Relaxed structures: CdCl2

One point defect at a time was put into a sheet of CdCl2: Cl vacancy; Cd vacancy; Cl-on-Cd antisite. The perfect cell has 36 atoms. Its lattice was held, and the atoms relaxed.

A neutral Cl vacancy in a sheet of CdCl2, 36-atom cell, spin-polarized, relaxed in PBEsol (Quantum ESPRESSO):
35
Lattice="0 13.2502 0 -11.475 -6.6251 0 0 0 15.89" pbc="T T F"
Cl -7.757 -4.427 6.534
Cl -9.624 -1.192 6.534
Cl -5.751 -1.112 6.482
Cl -1.868 -1.007 6.534
Cl -7.65 2.208 6.485
Cl -3.719 2.199 6.534
Cl -1.851 5.434 6.534
Cl -5.724 5.513 6.482
Cl -9.607 5.618 6.534
Cl -3.825 8.833 6.485
Cl 0 8.849 6.482
Cd -5.773 -3.326 7.9
Cd -7.68 -0.024 7.9
Cd -3.839 -0.008 7.944
Cd -5.702 3.299 7.9
Cd -9.568 3.35 7.9
Cd -7.636 6.617 7.944
Cd -3.795 6.601 7.9
Cd 0 6.641 7.944
Cd -1.907 9.975 7.9
Cd -9.685 -3.383 8.043
Cd 0 0.141 8.043
Cd -1.79 3.242 8.043
Cl -7.671 -2.221 9.343
Cl -9.557 1.126 9.333
Cl -5.76 1.098 9.333
Cl -7.634 4.401 9.333
Cl -3.804 4.404 9.343
Cl -5.715 7.723 9.333
Cl -1.918 7.751 9.333
Cl -3.841 11.026 9.333
Cl 0 11.067 9.343
Cl -1.976 1.067 9.508
Cl 0 4.49 9.508
Cl -9.499 7.692 9.508

A neutral Cd vacancy in a sheet of CdCl2, 36-atom cell, spin-polarized, relaxed in PBEsol (Quantum ESPRESSO):
35
Lattice="0 13.2502 0 -11.475 -6.6251 0 0 0 15.89" pbc="T T F"
Cl -7.61 -4.393 6.498
Cl -2.033 -1.174 6.467
Cl -9.546 -1.123 6.525
Cl -5.729 -1.081 6.525
Cl -7.674 2.204 6.525
Cl -3.865 2.232 6.498
Cl 0 2.348 6.467
Cl -9.442 5.451 6.467
Cl -5.746 5.544 6.525
Cl -1.929 5.502 6.525
Cl -3.801 8.829 6.525
Cl 0 8.787 6.498
Cd -9.598 -3.374 7.945
Cd -5.738 -3.313 7.945
Cd -7.65 0 7.945
Cd -3.754 0 7.945
Cd -5.738 3.313 7.945
Cd -1.877 3.251 7.945
Cd -9.598 3.374 7.945
Cd -7.721 6.625 7.945
Cd -3.825 6.625 7.945
Cd 0 6.625 7.945
Cd -1.877 9.999 7.945
Cl -9.442 -5.451 9.423
Cl -7.674 -2.204 9.365
Cl -3.865 -2.232 9.392
Cl -9.546 1.123 9.365
Cl -5.729 1.081 9.365
Cl -2.033 1.174 9.423
Cl -7.61 4.393 9.392
Cl -3.801 4.421 9.365
Cl 0 4.463 9.392
Cl -5.746 7.706 9.365
Cl -1.929 7.748 9.365
Cl 0 10.903 9.423
